Relaxed structures: In2GaAl3N6

The amount of Si in In2GaAl3N6 was varied, by putting it in place of one N atom (site 2 of 6) in cells of 48, 24 and 12 atoms. In each cell the atoms and the lattice relaxed.

Si substituting for N (site 2 of 6) in In2GaAl3N6 (Pm), 4.17% Si, spin-polarized, relaxed in r2SCAN:
48
Lattice="4.6489 6.4672 0.0047 4.6489 -6.4672 0.0047 -4.6589 0 -9.9721" pbc="T T T"
Al 0.018 0 -9.948
N 0.932 -3.263 -8.263
Si -3.82 0 -8.307
N 0.934 0 -8.256
N 0.932 3.263 -8.263
In -2.087 -1.704 -8.22
In 2.357 -1.606 -8.228
In 2.357 1.606 -8.228
In -2.087 1.704 -8.22
Al 0.044 -3.269 -6.524
Al 0.055 0 -6.547
Al 0.044 3.269 -6.524
N 3.526 -1.667 -6.38
N -0.969 -1.638 -6.402
N -0.969 1.638 -6.402
N 3.526 1.667 -6.38
Al 4.499 0 -6.229
Al 2.359 -4.858 -5.003
N 1.246 -3.267 -5.004
N 1.267 0 -5.043
N 1.246 3.267 -5.004
Al 2.359 4.858 -5.003
Al 2.313 -1.652 -4.95
N 5.888 0 -4.902
Al 2.313 1.652 -4.95
N 3.516 -4.85 -3.525
N 3.51 -1.617 -3.474
Ga -0.006 0 -3.512
N 3.51 1.617 -3.474
N 3.516 4.85 -3.525
Ga 4.634 -3.24 -3.419
Ga 4.634 3.24 -3.419
Ga 4.638 0 -3.335
In 6.91 -1.66 -1.783
N 0.92 0 -1.825
In 6.91 1.66 -1.783
N 5.571 -3.289 -1.682
In 2.336 -1.594 -1.67
In 2.336 1.594 -1.67
N 5.571 3.289 -1.682
N 5.592 0 -1.637
Al 9.086 0 -0.342
N 3.534 -4.813 -0.08
N 3.534 4.813 -0.08
Al 4.66 -3.281 -0.015
N 3.727 -1.643 -0.032
N 3.727 1.643 -0.032
Al 4.66 3.281 -0.015

Si substituting for N (site 2 of 6) in In2GaAl3N6 (Pm), 4.17% Si, spin-polarized, relaxed in PBEsol:
48
Lattice="4.6459 6.466 0.0048 4.6459 -6.466 0.0048 -4.6562 0 -9.9688" pbc="T T T"
Al 0.021 0 -9.944
N 0.938 -3.266 -8.261
Si -3.831 0 -8.301
N 0.941 0 -8.254
N 0.938 3.266 -8.261
In -2.086 -1.698 -8.217
In 2.359 -1.606 -8.225
In 2.359 1.606 -8.225
In -2.086 1.698 -8.217
Al 0.045 -3.27 -6.524
Al 0.055 0 -6.548
Al 0.045 3.27 -6.524
N 3.519 -1.669 -6.38
N -0.968 -1.638 -6.402
N -0.968 1.638 -6.402
N 3.519 1.669 -6.38
Al 4.487 0 -6.216
Al 2.353 -4.858 -5.003
N 1.24 -3.268 -4.998
N 1.265 0 -5.04
N 1.24 3.268 -4.998
Al 2.353 4.858 -5.003
Al 2.304 -1.653 -4.945
N 5.882 0 -4.895
Al 2.304 1.653 -4.945
N 3.514 -4.849 -3.522
N 3.508 -1.616 -3.47
Ga -0.007 0 -3.513
N 3.508 1.616 -3.47
N 3.514 4.849 -3.522
Ga 4.63 -3.239 -3.418
Ga 4.63 3.239 -3.418
Ga 4.634 0 -3.33
In 6.907 -1.66 -1.783
N 0.928 0 -1.831
In 6.907 1.66 -1.783
N 5.57 -3.289 -1.686
In 2.337 -1.595 -1.667
In 2.337 1.595 -1.667
N 5.57 3.289 -1.686
N 5.593 0 -1.637
Al 9.079 0 -0.351
N 3.529 -4.812 -0.079
N 3.529 4.812 -0.079
Al 4.663 -3.283 -0.014
N 3.724 -1.644 -0.032
N 3.724 1.644 -0.032
Al 4.663 3.283 -0.014

Si substituting for N (site 2 of 6) in In2GaAl3N6 (Pm), 8.33% Si, spin-polarized, relaxed in r2SCAN:
24
Lattice="-4.6934 -3.2249 -0.0089 4.6934 -3.2249 0.0089 0.0192 3.2249 10.1835" pbc="T T T"
Si -3.817 -3.225 1.711
N 0.957 -3.225 1.74
In 2.66 -1.717 1.792
In -2.033 -1.508 1.783
Al 0.055 -3.225 3.523
N -1.052 -1.641 3.73
N 3.641 -1.584 3.738
Al -0.065 0 3.87
N 1.273 -3.225 5.023
Al -2.341 -1.627 5.125
Al 2.352 -1.598 5.134
N 1.253 0 5.248
Ga -0.029 -3.225 6.569
N -1.152 -1.598 6.605
N 3.541 -1.627 6.614
Ga -0.007 0 6.802
N -3.772 0 8.237
In -2.374 -1.588 8.385
In 2.319 -1.637 8.394
N 0.967 0 8.515
Al -0.1 -3.225 9.792
N -1.016 -1.597 10.041
N -1.016 1.597 10.041
Al 0.022 0 10.155

Si substituting for N (site 2 of 6) in In2GaAl3N6 (Pm), 8.33% Si, spin-polarized, relaxed in PBEsol:
24
Lattice="-4.6926 -3.2213 -0.0093 4.6926 -3.2213 0.0093 0.02 3.2213 10.1772" pbc="T T T"
Si -3.829 -3.221 1.711
N 0.964 -3.221 1.738
In 2.661 -1.713 1.791
In -2.032 -1.508 1.782
Al 0.058 -3.221 3.512
N -1.054 -1.641 3.725
N 3.639 -1.58 3.734
Al -0.069 0 3.878
N 1.271 -3.221 5.017
Al -2.345 -1.625 5.122
Al 2.347 -1.596 5.131
N 1.251 0 5.255
Ga -0.029 -3.221 6.556
N -1.15 -1.595 6.603
N 3.543 -1.626 6.612
Ga -0.007 0 6.805
N -3.765 0 8.22
In -2.37 -1.586 8.38
In 2.323 -1.635 8.39
N 0.972 0 8.512
Al -0.097 -3.221 9.776
N -1.017 -1.595 10.037
N -1.017 1.595 10.037
Al 0.03 0 10.157

Si substituting for N (site 2 of 6) in In2GaAl3N6 (Pm), 16.7% Si, spin-polarized, relaxed in r2SCAN:
12
Lattice="0 -3.1914 0 -4.7716 0 -0.0152 -0.0327 0 -10.6367" pbc="T T T"
Si -3.844 0 -8.859
In -1.75 -1.596 -8.766
N -1.123 -1.596 -6.601
Al -0.081 0 -6.575
Al -2.438 -1.596 -5.221
N -3.547 0 -5.201
N -1.239 -1.596 -3.73
Ga -0.079 0 -3.649
N -3.867 0 -1.996
In -2.468 -1.596 -1.934
Al -0.115 0 -0.429
N -1.086 -1.596 -0.291

Si substituting for N (site 2 of 6) in In2GaAl3N6 (Pm), 16.7% Si, spin-polarized, relaxed in PBEsol:
12
Lattice="0 -3.1882 0 -4.7693 0 -0.016 -0.0343 0 -10.6284" pbc="T T T"
Si -3.847 0 -8.853
In -1.748 -1.594 -8.759
N -1.127 -1.594 -6.599
Al -0.081 0 -6.572
Al -2.442 -1.594 -5.216
N -3.548 0 -5.194
N -1.238 -1.594 -3.725
Ga -0.08 0 -3.648
N -3.86 0 -2
In -2.464 -1.594 -1.932
Al -0.11 0 -0.428
N -1.09 -1.594 -0.288
